Relaxed structures: GeS

In a sheet of GeS, a fraction x of the Ge atoms was replaced by Sn. Every composition used one cell of 12 atoms with 6 of these sites, and the atoms and the in-plane lattice relaxed.

A sheet of SnGe5S6, relaxed in PBEsol (VASP):
12
Lattice="-4.095 7.5425 0 -4.0811 -3.7634 0 0 0 15.6254" pbc="T T F"
Sn -3.712 -2.838 6.33
Ge -3.648 0.967 6.648
Ge -3.655 4.697 6.618
S -1.923 -0.854 6.73
S -6.018 2.736 6.673
S -2.006 2.844 6.744
S -4.002 -2.798 8.899
S -4.046 4.713 8.948
S -4.018 0.949 8.984
Ge -5.706 2.828 9.023
Ge -1.587 -0.924 9.068
Ge -1.566 2.809 9.088

A sheet of Sn2GeS3, relaxed in PBEsol (VASP):
12
Lattice="-4.1054 7.871 0 -4.0974 -3.9316 0 0 0 15.7208" pbc="T T F"
Sn -3.719 -2.992 6.375
Sn -3.719 0.984 6.403
S -1.844 -0.964 6.737
S -1.957 3.036 6.741
Ge -3.68 4.934 6.698
S -6.09 2.863 6.772
S -3.985 -2.822 8.92
S -4.012 0.916 8.965
S -3.947 4.885 9.029
Ge -1.577 2.972 9.07
Sn -1.707 -0.964 9.292
Sn -5.79 2.914 9.324

A sheet of Sn2GeS3, relaxed in r2SCAN (VASP):
12
Lattice="-4.5466 7.6129 0 -4.5359 -3.8017 0 0 0 15.7208" pbc="T T F"
Sn -3.999 -2.881 6.329
Sn -3.988 0.992 6.377
Ge -3.915 4.738 6.625
S -2.239 -0.944 6.754
S -6.874 2.771 6.854
S -2.258 2.941 6.871
S -4.567 -2.759 8.848
S -4.545 0.885 8.907
S -4.518 4.746 8.928
Ge -6.144 -0.934 9.172
Sn -1.759 -0.926 9.287
Sn -6.266 2.822 9.372

A sheet of Sn5GeS6, relaxed in PBEsol (VASP):
12
Lattice="-4.1152 7.9881 0 -4.0923 -3.9816 0 0 0 15.7526" pbc="T T F"
Sn -3.744 -3.045 6.408
Sn -3.732 0.997 6.413
S -1.873 -0.989 6.727
S -6.087 2.909 6.746
Ge -3.641 5 6.658
S -1.922 3.125 6.765
S -3.939 -2.962 8.959
S -3.908 1.049 8.974
S -3.971 4.981 8.995
Sn -1.736 -1 9.269
Sn -5.802 2.993 9.294
Sn -1.69 2.987 9.309

A sheet of Sn5GeS6, relaxed in r2SCAN (VASP):
12
Lattice="-4.4796 7.7825 0 -4.4625 -3.8832 0 0 0 15.7526" pbc="T T F"
Sn -3.961 -2.958 6.368
Sn -3.955 1.014 6.392
Ge -3.842 4.858 6.582
S -2.226 -0.975 6.77
S -6.734 2.834 6.83
S -2.222 3.023 6.843
S -4.457 -2.913 8.898
S -4.394 0.999 8.936
S -4.427 4.861 8.895
Sn -1.739 -0.985 9.291
Sn -6.159 2.921 9.347
Sn -1.695 2.931 9.364

A sheet of SnS, relaxed in r2SCAN (VASP):
12
Lattice="-4.4399 7.9217 0 -4.424 -3.9536 0 0 0 15.7844" pbc="T T F"
Sn -3.91 -2.967 6.423
Sn -3.916 0.991 6.423
Sn -3.921 4.95 6.423
S -2.173 -0.984 6.833
S -6.608 2.979 6.833
S -2.178 2.974 6.833
S -4.385 -2.961 8.951
S -4.39 0.997 8.951
S -4.396 4.956 8.951
Sn -1.698 -0.991 9.362
Sn -6.133 2.973 9.362
Sn -1.704 2.968 9.362
